Computed properties of Mn3Fe2IrSi6 (C2/m)

This crystal was derived from MnCoSi2 (P4/mmm) by replacing 33.3% of the Co by Ir in an ordered pattern, then replacing Co by Fe.

Method
The geometry is from r2SCAN (our DFT code, 500 eV cutoff) under symmetry constraints. Values from the hybrid HSE12s (our DFT code) and PBEsol (our DFT code) follow a separate relaxation.

Computing times, on virtual CPUs of a shared AMD EPYC server
Method | k-points | One run
r2SCAN (our DFT code) | 7×7×5 | 2 min on 1 CPU
PBEsol (our DFT code) | 7×7×5 | 60 s on 1 CPU
r2SCAN-L (VASP) | 7×7×5 | not given
r2SCAN+rVV10 (our DFT code) | 7×7×5 | 46 s on 1 CPU
HSE12s (our DFT code) | 7×7×5 | 66 s on 6 CPUs
One run is the wall time to compute the 12-atom cell from scratch, at fixed geometry with those k-points, plus any analysis of its bands, orbitals and charges, which differs between methods.

The properties listed below are for a state with no moment on Fe or Mn. The formation energy's elemental references include antiferromagnetic fcc Mn. HSE12s tends to make a metal's bands too wide and its moments too large, so a GGA is often nearer to measurement. HSE12s is a refit of the screened hybrid HSE06, with more exact exchange of half the range. The density of states is a broadened average over interpolated bands, and can be 20% or more from the value at the Fermi level itself.

Structure
The crystal is monoclinic (C2/m). Its primitive cell in fractional coordinates:
a, b, c = 4.84, 4.84, 6.22 Å; α, β, γ = 105.18°, 105.18°, 70.41°
Si 0.992 0.514 0.0123
Si 0.3413 0.8194 0.321
Si 0.6667 0.1667 0.6667
Si 0.514 0.992 0.0123
Si 0.8194 0.3413 0.321
Si 0.1667 0.6667 0.6667
Mn 0.0008 0.0008 0.0015
Mn 0.3325 0.3325 0.3318
Mn 0.6667 0.6667 0.6667
Ir 0.1667 0.1667 0.6667
Fe 0.4986 0.4986 0.9954
Fe 0.8347 0.8347 0.3379

Stability
At 0 K, PBEsol finds no imaginary vibration at the zone centre, though the machine-learned potential SevenNet-0 finds it unstable, with imaginary vibration in a supercell of 48 atoms (down to 77i cm⁻¹).

Properties
Formation energy (eV/atom): r2SCAN gives −0.253, PBEsol gives −0.545
Volume per atom (Å³): r2SCAN gives 10.84, HSE12s gives 10.55, PBEsol gives 10.88
Bulk modulus (GPa): r2SCAN gives 268, PBEsol gives 252
Density of states within 0.4 eV of E_F (states/eV per atom): r2SCAN gives 0.58, HSE12s gives 0.25, PBEsol gives 0.62

It has no band gap in r2SCAN, and the states at the Fermi level are mainly Mn d and Fe d. It has none in HSE12s either.